Computed properties of ZnSn3O4 (P4/mmm)

This crystal was derived from CdSn3O4 (P4/mmm; itself made from Mg3ZnO4 by substitution) by replacing Cd by Zn.

How was it computed?
The geometry is from PBE (VASP, 520 eV cutoff) under symmetry constraints. Values from the machine-learned potential MACE-MPA-0 follow a separate relaxation.

Computing times, on virtual CPUs of a shared server
Method | k-points | One run
PBE (VASP) | 11×11×4 | 4.4 min on 1 CPU
MACE-MPA-0 | n/a | under 1 s on 1 CPU
One run is the wall time to compute the 8-atom cell from scratch, at fixed geometry with those k-points, plus any analysis of its bands, orbitals and charges, which differs between methods.

The cell's proportions changed by 24% as it relaxed. A machine-learned potential finds that this structure, once disturbed, distorts and gains at least 206 meV per atom.

Where are the atoms?
data_ZnSn3O4
_symmetry_space_group_name_H-M 'P4/mmm'
_symmetry_Int_Tables_number 123
_cell_length_a 3.423
_cell_length_b 3.423
_cell_length_c 12.387
_cell_angle_alpha 90
_cell_angle_beta 90
_cell_angle_gamma 90
loop_
_atom_site_label
_atom_site_fract_x
_atom_site_fract_y
_atom_site_fract_z
O1 0 0 0.1539
O2 0.5 0.5 0
O3 0.5 0.5 0.5
Zn1 0 0 0
Sn1 0.5 0.5 0.1842
Sn2 0 0 0.5

Zn has 6 O at 1.91 to 2.42 Å.

What does the calculation predict?
Method | Formation energy (eV/atom) | Volume per atom (Å³)
PBE | −0.988 | 18.14
MACE-MPA-0 | −1.111 | 18.25

It has no band gap in PBE.

What is known of its stability?
At 0 K, MACE-MPA-0 finds it unstable, with imaginary vibration at the zone centre (down to 242i cm⁻¹).